Relaxed structures: Si2CGe

One point defect at a time was put into Si2CGe: C vacancy (site 1 of 2); Ge vacancy (site 2 of 2). The perfect cell has 32 atoms. Its lattice was held, and the atoms relaxed.

Si2CGe (R3m), relaxed in r2SCAN (VASP):
{"group": "R3m", "cell": {"a": 3.46, "c": 35.154}, "sites": [["C", "3a", 0, 0, 0.4315], ["C", "3a", 0, 0, 0.6951], ["Ge", "3a", 0, 0, 0.1822], ["Ge", "3a", 0, 0, 0.9453], ["Si", "3a", 0, 0, 0.0128], ["Si", "3a", 0, 0, 0.2488], ["Si", "3a", 0, 0, 0.4854], ["Si", "3a", 0, 0, 0.7489]]}

A neutral C vacancy (site 1 of 2) in Si2CGe (R3m), 32-atom cell, relaxed in r2SCAN (VASP):
{"group": "R3m", "cell": {"a": 6.921, "c": 35.154}, "sites": [["C", "3a", 0, 0, 0.5683], ["C", "9b", 0.0036, 0.5018, 0.3043], ["C", "9b", 0.025, 0.5125, 0.5693], ["Ge", "3a", 0, 0, 0.0546], ["Ge", "3a", 0, 0, 0.8164], ["Ge", "9b", 0.0006, 0.5003, 0.8177], ["Ge", "9b", 0.0031, 0.5016, 0.0511], ["Si", "3a", 0, 0, 0.2775], ["Si", "3a", 0, 0, 0.5153], ["Si", "3a", 0, 0, 0.7488], ["Si", "3a", 0, 0, 0.9867], ["Si", "9b", 0.1672, 0.3343, 0.8506], ["Si", "9b", 0.1687, 0.3373, 0.0838], ["Si", "9b", 0.1725, 0.3449, 0.3153], ["Si", "9b", 0.1731, 0.3463, 0.5839]]}

A neutral C vacancy (site 1 of 2) in Si2CGe (R3m), 32-atom cell, relaxed in PBEsol (VASP):
{"group": "R3m", "cell": {"a": 6.814, "c": 35.574}, "sites": [["C", "3a", 0, 0, 0.5694], ["C", "9b", 0.0007, 0.5004, 0.3045], ["C", "9b", 0.0107, 0.5054, 0.5707], ["Ge", "3a", 0, 0, 0.0538], ["Ge", "3a", 0, 0, 0.817], ["Ge", "9b", 0.0015, 0.5008, 0.8176], ["Ge", "9b", 0.0027, 0.5014, 0.0494], ["Si", "3a", 0, 0, 0.271], ["Si", "3a", 0, 0, 0.5167], ["Si", "3a", 0, 0, 0.7497], ["Si", "3a", 0, 0, 0.9861], ["Si", "9b", 0.1676, 0.3351, 0.8519], ["Si", "9b", 0.1689, 0.3379, 0.3139], ["Si", "9b", 0.1702, 0.3403, 0.0846], ["Si", "9b", 0.1711, 0.3421, 0.5846]]}

A neutral Ge vacancy (site 2 of 2) in Si2CGe (R3m), 32-atom cell, relaxed in r2SCAN (VASP):
{"group": "R3m", "cell": {"a": 6.921, "c": 35.154}, "sites": [["C", "3a", 0, 0, 0.3059], ["C", "3a", 0, 0, 0.5677], ["C", "9b", 0.0044, 0.5022, 0.3058], ["C", "9b", 0.1667, 0.3334, 0.9025], ["Ge", "3a", 0, 0, 0.8181], ["Ge", "9b", 0.0007, 0.5003, 0.814], ["Ge", "9b", 0.0126, 0.5063, 0.0567], ["Si", "3a", 0, 0, 0.2527], ["Si", "3a", 0, 0, 0.5137], ["Si", "3a", 0, 0, 0.751], ["Si", "3a", 0, 0, 0.9943], ["Si", "9b", 0.0906, 0.5453, 0.7458], ["Si", "9b", 0.1671, 0.3343, 0.5858], ["Si", "9b", 0.1694, 0.3388, 0.3219], ["Si", "9b", 0.1709, 0.3418, 0.8488]]}

A neutral Ge vacancy (site 2 of 2) in Si2CGe (R3m), 32-atom cell, relaxed in PBEsol (VASP):
{"group": "R3m", "cell": {"a": 6.814, "c": 35.574}, "sites": [["C", "3a", 0, 0, 0.3057], ["C", "3a", 0, 0, 0.5689], ["C", "9b", 0.0017, 0.5008, 0.3058], ["C", "9b", 0.1669, 0.3338, 0.903], ["Ge", "3a", 0, 0, 0.8183], ["Ge", "9b", 0.0157, 0.5078, 0.0556], ["Ge", "9b", 0.1679, 0.3359, 0.1467], ["Si", "3a", 0, 0, 0.2527], ["Si", "3a", 0, 0, 0.5155], ["Si", "3a", 0, 0, 0.7518], ["Si", "3a", 0, 0, 0.9938], ["Si", "9b", 0.0924, 0.5462, 0.7456], ["Si", "9b", 0.1673, 0.3347, 0.586], ["Si", "9b", 0.1687, 0.3373, 0.3213], ["Si", "9b", 0.1726, 0.3452, 0.8497]]}
